Computed properties of BeCd4Se3Te2 (Imm2)

This crystal was built from BeZn4Se3Te2 (Imm2; itself made from ZnSe by substitution) by replacing Zn by Cd.

Our DFT code relaxed the cell in r2SCAN, with our DFT code's soft PAW datasets, plane waves to 500 eV, Gaussian smearing of 0.02 eV. That geometry also served for the hybrid HSE06 (our DFT code). A copy was also relaxed with PBEsol (our DFT code).

Computing times, on virtual CPUs of a shared AMD EPYC server
Method | k-points | One run
r2SCAN (our DFT code) | 6×6×6 | 3.7 min on 1 CPU
PBEsol (our DFT code) | 6×6×6 | 1.8 min on 1 CPU
r2SCAN+D4 (our DFT code) | 6×6×6 | 93 s on 1 CPU
DD-r2SCANH (VASP) | 3×3×3 | not given
HSE06 (our DFT code) | 4×4×4 | 80 s on 4 CPUs
One run is the wall time to compute the 10-atom cell from scratch, at fixed geometry with those k-points, plus any analysis of its bands, orbitals and charges, which differs between methods. One run of DD-r2SCANH (VASP) leaves out the run for its permittivity. Semilocal runs correct the energies, forces and stresses of HSE06 (our DFT code) for a coarse k-mesh, and a single run's time leaves them out.

Spin-orbit coupling is left out of the properties listed below, though the crystal holds Te. The HSE06 k-mesh is coarse, which can put its gap about 0.05 eV off.

Orthorhombic, Imm2 (No. 44), with a = 4.275 Å, b = 4.309 Å, c = 31.128 Å
Be 2a (0, 0, 0.3916)
Cd 2a (0, 0, 0.9910), 2a (0, 0, 0.6060), 2a (0, 0, 0.2063), 2a (0, 0, 0.8063)
Se 2b (1/2, 0, 0.1558), 2b (0, 1/2, 0.2559), 2b (1/2, 0, 0.3565)
Te 2b (0, 1/2, 0.0480), 2b (0, 1/2, 0.4327)

Property | Method and value
Band gap (eV) | r2SCAN gives 1.02, HSE06 gives 1.40, PBEsol gives 0.53
Formation energy (eV/atom) | r2SCAN gives −0.633, PBEsol gives −0.460
Volume per atom (Å³) | r2SCAN gives 28.67, PBEsol gives 27.89
Bulk modulus (GPa) | PBEsol gives 51
Harmonic-mean electron mass (m_e) | r2SCAN gives 0.120, HSE06 gives 0.129, PBEsol gives 0.079
Harmonic-mean hole mass (m_e) | r2SCAN gives 0.26, HSE06 gives 0.29, PBEsol gives 0.17

In r2SCAN the gap is direct; the valence edge is mainly Te p. The hybrid DD-r2SCANH in the program VASP disagrees on the band gap, giving 1.75 eV. mBEEF in the program VASP has no result, as its relaxation didn't settle in 14 steps.

At 0 K, r2SCAN finds no imaginary vibration at the zone centre.